Crystal record: WRuAg2 (Amm2)

WRuAg2 was derived from WRuIr2 (Amm2) by replacing Ir by Ag.

Method
The geometry is from r2SCAN (500 eV cutoff) under symmetry constraints. Values from PBEsol follow a separate relaxation.

Computing times, on virtual CPUs of a shared AMD EPYC server
Method | k-points | One run
r2SCAN | 9×8×8 | 1.7 min on 1 CPU
PBEsol | 9×8×8 | 91 s on 1 CPU
r2SCAN+SOC | 9×8×8 | 3 min on 2 CPUs
HSE06 | 7×7×7 | 67 s on 8 CPUs
One run is the wall time to compute the 8-atom cell from scratch, at fixed geometry with those k-points, plus any analysis of its bands, orbitals and charges, which differs between methods.

The resistivity is only the part that phonons cause in a perfect, ordered crystal, by the Boltzmann equation with harmonic phonons and no thermal expansion. In tests, half of 74 compounds measured 1.1 to 2 times r2SCAN's value, or 1.2 to 2.1 times PBEsol's, in part from their defects. A quarter measured more, carbides often several times as much, and a few about a third less than was computed. Spin-orbit coupling is left out, and can matter with W: in tests with Ta, W, Re, Ir and Pt, leaving it out put the resistivity 4 to 36% low. With a mean free path under about 3 nm a real metal's resistivity begins to saturate. That is left out, and may be why PBEsol puts titanium's and vanadium's about 25% high. The mean over directions is the inverse of the mean conductivity, and is near a polycrystal's value.

Structure
{"space_group": "Amm2 (No. 38)", "abc_angstrom": [4.522, 5.848, 9.798], "angles": [90, 90, 90], "sites": [["Ru", "4d", 0, 0.246, 0.2453], ["W", "2a", 0, 0, 0.933], ["W", "2b", 0.5, 0, 0.7021], ["Ag", "2a", 0, 0, 0.5038], ["Ag", "2b", 0.5, 0, 0.1633], ["Ag", "4e", 0.5, 0.2318, 0.4357]]}

Properties
Method | Formation energy (eV/atom) | Volume per atom (Å³) | Resistivity from phonons at 300 K (mean over directions), in μΩ cm | Bulk modulus (GPa)
r2SCAN | 0.624 | 16.19 | n/a | n/a
PBEsol | 0.563 | 15.51 | 101.4 | 151

It has no band gap in r2SCAN, and the states at the Fermi level are mainly W d and Ru d. It has none in HSE06 either.

Stability
At 0 K, r2SCAN finds an imaginary vibration in a supercell of 96 atoms, which may only come from too few k-points, though PBEsol finds no imaginary vibration in a supercell of 96 atoms. In r2SCAN it is unstable against its elements.